Relaxed structures: As5P

Sheets with different numbers of (001) layers were taken from layered As5P, stacked as in the bulk. Each sheet stands free in vacuum, and its atoms and in-plane lattice relaxed.

As5P (Aem2), relaxed in LDA (CP2K):
{"group": "Aem2", "cell": {"a": 12.429, "b": 3.667, "c": 10.702}, "sites": [["As", "4c", 0.0675, 0.25, 0.6299], ["As", "4c", 0.1008, 0.25, 0.8575], ["As", "4c", 0.2346, 0.25, 0.363], ["As", "4c", 0.2825, 0.25, 0.1364], ["As", "4c", 0.4326, 0.25, 0.8655], ["P", "4c", 0.4077, 0.25, 0.6477]]}

A sheet of As5P (Aem2), 1 layer, relaxed in rev-vdW-DF2 (VASP):
12
Lattice="13.6445 0 0 0 3.6543 0 0 0 15.57" pbc="T T F"
As 12.784 0.914 6.5
As 0.86 2.741 6.5
As 3.891 0.914 6.636
As 9.753 2.741 6.636
P 8.169 0.914 6.741
P 5.475 2.741 6.741
As 12.225 0.914 8.936
As 1.419 2.741 8.936
As 3.121 0.914 9.023
As 10.524 2.741 9.023
As 7.683 0.914 9.053
As 5.962 2.741 9.053

A sheet of As5P (Aem2), 1 layer, relaxed in LDA (CP2K):
12
Lattice="12.7527 0 0 0 3.6466 0 0 0 15.57" pbc="T T F"
As 11.907 0.912 6.524
As 0.845 2.735 6.524
As 3.592 0.912 6.653
P 7.596 0.912 6.726
P 5.157 2.735 6.726
As 9.161 2.735 6.653
As 11.468 0.912 8.936
As 1.285 2.735 8.936
As 2.955 0.912 9.033
As 7.221 0.912 9.016
As 5.531 2.735 9.016
As 9.797 2.735 9.033

A sheet of As5P (Aem2), 2 layers, relaxed in rev-vdW-DF2 (VASP):
24
Lattice="13.4397 0 0 0 3.6747 0 0 0 21.0487" pbc="T T F"
As 12.581 0.919 6.505
As 0.858 2.756 6.505
As 3.837 0.919 6.649
As 9.603 2.756 6.649
P 8.023 0.919 6.763
P 5.416 2.756 6.763
As 3.085 0.919 9.05
As 12.055 0.919 8.953
As 1.385 2.756 8.953
As 10.354 2.756 9.05
As 7.576 0.919 9.091
As 5.863 2.756 9.091
As 0.858 0.919 12.008
As 12.582 2.756 12.008
P 5.378 0.919 12.147
As 9.648 0.919 12.073
As 3.791 2.756 12.073
P 8.062 2.756 12.147
As 1.406 0.919 14.45
As 12.033 2.756 14.45
As 5.863 0.919 14.462
As 10.334 0.919 14.5
As 3.105 2.756 14.5
As 7.577 2.756 14.462

A sheet of As5P (Aem2), 2 layers, relaxed in LDA (CP2K):
24
Lattice="12.6213 0 0 0 3.6508 0 0 0 21.0487" pbc="T T F"
As 11.778 0.913 6.553
As 0.844 2.738 6.553
As 3.566 0.913 6.732
As 9.056 2.738 6.732
P 7.501 0.913 6.833
P 5.121 2.738 6.833
As 11.37 0.913 8.985
As 1.251 2.738 8.985
As 2.914 0.913 9.121
As 7.149 0.913 9.147
As 5.472 2.738 9.147
As 9.707 2.738 9.121
As 0.84 0.913 11.934
As 11.781 2.738 11.934
As 9.044 0.913 12.004
As 3.577 2.738 12.004
P 5.136 0.913 12.133
P 7.485 2.738 12.133
As 1.282 0.913 14.357
As 5.468 0.913 14.445
As 9.676 0.913 14.408
As 2.946 2.738 14.408
As 7.153 2.738 14.445
As 11.339 2.738 14.357
